Relaxed structures: PtN2

In PtN2, one Pt atom in 8 was replaced by Y or Lu. All runs used one cell of 24 atoms, in which the atoms and the lattice relaxed.

Y substituting for Pt in PtN2 (Pa-3), 1 in 8, relaxed in r2SCAN (VASP):
{"group": "R-3", "cell": {"a": 6.947, "c": 17.068}, "sites": [["N", "6c", 0, 0, 0.2081], ["N", "6c", 0, 0, 0.2913], ["N", "18f", 0.0362, 0.4279, 0.741], ["N", "18f", 0.0577, 0.2733, 0.5686], ["Pt", "3b", 0, 0, 0.5], ["Pt", "9d", 0, 0.5, 0.5], ["Pt", "9e", 0, 0.5, 0], ["Y", "3a", 0, 0, 0]]}

Y substituting for Pt in PtN2 (Pa-3), 1 in 8, relaxed in PBEsol (VASP):
{"group": "R-3", "cell": {"a": 6.9, "c": 16.961}, "sites": [["N", "6c", 0, 0, 0.2078], ["N", "6c", 0, 0, 0.2916], ["N", "18f", 0.036, 0.4268, 0.7411], ["N", "18f", 0.0565, 0.2728, 0.5685], ["Pt", "3b", 0, 0, 0.5], ["Pt", "9d", 0, 0.5, 0.5], ["Pt", "9e", 0, 0.5, 0], ["Y", "3a", 0, 0, 0]]}

Lu substituting for Pt in PtN2 (Pa-3), 1 in 8, relaxed in r2SCAN (VASP):
{"group": "R-3", "cell": {"a": 6.926, "c": 17.015}, "sites": [["Lu", "3a", 0, 0, 0], ["N", "6c", 0, 0, 0.2081], ["N", "6c", 0, 0, 0.2915], ["N", "18f", 0.04, 0.4312, 0.7401], ["N", "18f", 0.0567, 0.2737, 0.5687], ["Pt", "3b", 0, 0, 0.5], ["Pt", "9d", 0, 0.5, 0.5], ["Pt", "9e", 0, 0.5, 0]]}

Lu substituting for Pt in PtN2 (Pa-3), 1 in 8, relaxed in PBEsol (VASP):
{"group": "R-3", "cell": {"a": 6.881, "c": 16.909}, "sites": [["Lu", "3a", 0, 0, 0], ["N", "6c", 0, 0, 0.2078], ["N", "6c", 0, 0, 0.2918], ["N", "18f", 0.0396, 0.6095, 0.7402], ["N", "18f", 0.0556, 0.7823, 0.5686], ["Pt", "3b", 0, 0, 0.5], ["Pt", "9d", 0, 0.5, 0.5], ["Pt", "9e", 0, 0.5, 0]]}
